Relaxed structures: IrSbTe

Films of IrSbTe with (100) faces were cut to different thicknesses. Each has the bulk's composition, and bare surfaces. The in-plane lattice was held at the bulk's, and all atoms relaxed.

The (100) surface of IrSbTe (Pca21), 6.4 Å film, relaxed in PBEsol (VASP):
12
Lattice="6.4083 0 0 0 6.3993 0 0 0 17.8638" pbc="T T F"
Sb 3.876 4.124 6.626
Te 0.727 5.515 6.567
Ir 1.635 3.239 7.509
Ir 4.861 6.302 7.574
Sb 2.478 0.837 8.042
Te 5.648 2.353 7.956
Sb 2.478 4.036 9.821
Te 5.648 5.552 9.907
Ir 4.861 3.103 10.29
Ir 1.635 0.04 10.355
Sb 3.876 0.925 11.238
Te 0.727 2.315 11.296

The (100) surface of IrSbTe (Pca21), 9.6 Å film, relaxed in PBEsol (VASP):
18
Lattice="6.4083 0 0 0 6.3993 0 0 0 21.0649" pbc="T T F"
Sb 3.72 4.129 6.577
Te 0.592 5.497 6.552
Ir 1.497 3.219 7.527
Ir 4.722 6.303 7.553
Te 5.49 2.379 8.012
Sb 2.321 0.799 8.097
Sb 2.486 4.058 9.71
Te 5.612 5.586 9.811
Ir 4.814 3.184 10.534
Ir 1.594 6.384 10.531
Te 0.796 2.387 11.254
Sb 3.923 0.859 11.355
Sb 4.088 3.999 12.968
Te 0.919 5.578 13.053
Ir 4.912 0.019 13.538
Ir 1.686 3.103 13.512
Sb 2.688 0.929 14.488
Te 5.816 2.297 14.513

The (100) surface of IrSbTe (Pca21), 16.0 Å film, relaxed in PBEsol (VASP):
30
Lattice="6.4083 0 0 0 6.3993 0 0 0 27.4672" pbc="T T F"
Te 0.609 5.521 6.545
Sb 3.736 4.127 6.566
Ir 1.508 3.231 7.51
Ir 4.729 6.315 7.525
Te 5.499 2.386 8.031
Sb 2.333 0.815 8.101
Sb 2.472 4.041 9.71
Te 5.613 5.586 9.775
Ir 4.8 3.173 10.528
Ir 1.602 6.383 10.517
Te 0.811 2.385 11.31
Sb 3.963 0.817 11.37
Sb 3.975 3.998 12.903
Te 0.808 5.58 12.943
Ir 1.611 3.166 13.736
Ir 4.797 6.365 13.731
Te 5.6 2.38 14.524
Sb 2.433 0.798 14.564
Sb 2.445 4.016 16.097
Te 5.597 5.585 16.157
Ir 1.609 6.372 16.939
Ir 4.806 3.183 16.951
Te 0.795 2.387 17.692
Sb 3.936 0.842 17.758
Sb 4.075 4.014 19.366
Te 0.909 5.586 19.436
Ir 1.679 3.116 19.942
Ir 4.9 0.031 19.957
Sb 2.672 0.927 20.901
Te 5.799 2.322 20.922
